Relaxed structures: AgAl

One point defect at a time was put into AgAl: Ag vacancy; Al-on-Ag antisite. The perfect cell has 36 atoms. Its lattice was held, and the atoms relaxed.

A neutral Ag vacancy in AgAl (P-6m2), 36-atom cell, relaxed in PBEsol (VASP):
{"group": "P-6m2", "cell": {"a": 8.811, "c": 8.674}, "sites": [["Ag", "1a", 0, 0, 0], ["Ag", "1c", "1/3", "2/3", 0], ["Ag", "1d", "1/3", "2/3", 0.5], ["Ag", "1e", "2/3", "1/3", 0], ["Ag", "1f", "2/3", "1/3", 0.5], ["Ag", "6l", 0.3323, 0.0013, 0], ["Ag", "6m", 0.3306, 0.0003, 0.5], ["Al", "6n", 0.2147, 0.1074, 0.2577], ["Al", "6n", 0.2205, 0.441, 0.251], ["Al", "6n", 0.5548, 0.1096, 0.2498]]}

A neutral Al-on-Ag antisite in AgAl (P-6m2), 36-atom cell, relaxed in PBEsol (VASP):
{"group": "P-6m2", "cell": {"a": 8.811, "c": 8.674}, "sites": [["Ag", "1a", 0, 0, 0], ["Ag", "1b", 0, 0, 0.5], ["Ag", "1c", "1/3", "2/3", 0], ["Ag", "1d", "1/3", "2/3", 0.5], ["Ag", "1e", "2/3", "1/3", 0], ["Ag", "6l", 0.0003, 0.3329, 0], ["Ag", "6m", 0.3353, 0.0014, 0.5], ["Al", "1f", "2/3", "1/3", 0.5], ["Al", "6n", 0.2221, 0.4441, 0.2501], ["Al", "6n", 0.2221, 0.1111, 0.2508], ["Al", "6n", 0.5553, 0.1106, 0.2479]]}
